Ga3AlB2N6 (P3m1)

The starting structure is that of BN (P-6m2), with 1/2 of the B replaced by Ga and 1/6 of the B replaced by Al in one ordered arrangement.

Structure relaxed by rev-vdW-DF2 in the program VASP.

Computing times, on virtual CPUs of a shared server
Method | k-points | One run
rev-vdW-DF2 (VASP) | 12×12×2 | not given
SCAN (GPAW) | 12×12×2 | 11 min on 2 CPUs
One run is the wall time to compute the 12-atom cell from scratch, at fixed geometry with those k-points, plus any analysis of its bands, orbitals and charges, which differs between methods.

A machine-learned potential finds that this structure, once disturbed, distorts and gains at least 681 meV per atom. The density of states is a broadened average over interpolated bands, and can be 20% or more from the value at the Fermi level itself.

Property | rev-vdW-DF2
Formation energy (eV/atom) | −0.159
Volume per atom (Å³) | 9.74
Density of states within 0.4 eV of E_F (states/eV per atom) | 0.06

It has no band gap in rev-vdW-DF2, and the states at the Fermi level are mainly N p and B p.

The crystal is trigonal (P3m1). Its primitive cell in POSCAR format:
Ga3AlB2N6
1.0
2.9411 0 0
-1.4705 2.5471 0
0 0 15.598
B N Al Ga
2 6 1 3
Direct
0 0 0.9874
0 0 0.6577
0.3333 0.6667 0.01
0.6667 0.3333 0.1795
0.3333 0.6667 0.3522
0.6667 0.3333 0.53
0.3333 0.6667 0.6782
0.6667 0.3333 0.8616
0.3333 0.6667 0.1392
0 0 0.3064
0.3333 0.6667 0.4822
0.3333 0.6667 0.8154